Relaxed structures: MgPbZr2S6

One point defect at a time was put into MgPbZr2S6: Zr vacancy; Pb interstitial. The perfect cell has 30 atoms. Its lattice was held, and the atoms relaxed.

A neutral Zr vacancy in MgPbZr2S6 (Pm), 30-atom cell, relaxed in PBEsol:
29
Lattice="4.3268 0 -6.2912 0 -9.9625 0 -8.6483 0 -6.2876" pbc="T T T"
S -2.482 -5.353 -10.985
S -2.233 -0.488 -10.343
Mg -4.305 -9.906 -9.222
S 0.109 -7.62 -9.033
S -2.208 -5.112 -8.955
S -6.458 -4.962 -9.01
Zr -2.194 -2.547 -8.965
S 0.332 -2.269 -8.729
S -4.606 -7.728 -8.345
S -4.588 -2.165 -8.229
Pb 0.239 -5.438 -7.068
Pb -4.266 -5.321 -6.995
S -2.056 -3.234 -6.311
S -2.044 -6.821 -6.047
S 2.322 -6.839 -5.875
S 2.067 -3.238 -5.861
S -6.785 -3.275 -5.063
S -2.043 -0.058 -4.412
S 2.23 -0.017 -4.197
Zr -2.075 -2.628 -3.958
Zr -2.07 -7.383 -3.765
Zr 2.208 -2.619 -3.596
Zr 2.169 -7.31 -3.521
Mg -4.301 -9.945 -3.291
Mg 0.052 -0.019 -3.13
S -1.976 -4.962 -2.991
S -0.025 -2.328 -2.512
S 0.001 -7.723 -2.345
Pb -0.376 -4.853 -0.647

A neutral Pb interstitial in MgPbZr2S6 (Pm), 30-atom cell, relaxed in PBEsol:
31
Lattice="4.3268 0 -6.2912 0 -9.9625 0 -8.6483 0 -6.2876" pbc="T T T"
S -2.111 -0.023 -10.167
Zr -2.182 -7.335 -9.914
Zr -2.151 -2.653 -9.906
Mg -4.341 -0.03 -9.181
S 0.15 -7.474 -9.068
S -2.272 -4.989 -9.073
Mg 0.056 -9.921 -8.951
S -6.562 -5.039 -8.984
S -4.437 -7.65 -8.759
S -4.345 -2.379 -8.673
S 0.058 -2.41 -8.737
Pb -0.055 -4.885 -7.052
Pb -4.408 -5.003 -6.949
S -1.978 -6.865 -6.075
Pb 0.06 -8.75 -5.895
S -6.496 -6.793 -5.857
S -6.465 -3.186 -5.874
S -2.151 -3.223 -5.946
S 1.946 -6.75 -5.829
S 2.107 -3.259 -5.818
S 2.093 -0.079 -3.973
S -2.129 -0.07 -3.939
Zr -1.868 -7.36 -3.723
Zr -2.103 -2.695 -3.677
Zr 2.118 -2.694 -3.575
Zr 1.922 -7.398 -3.53
S -1.928 -5.027 -2.857
Mg -0.018 -0.031 -2.681
S -0.015 -2.385 -2.263
S -0.039 -7.695 -1.978
Pb 0.017 -4.961 -0.577
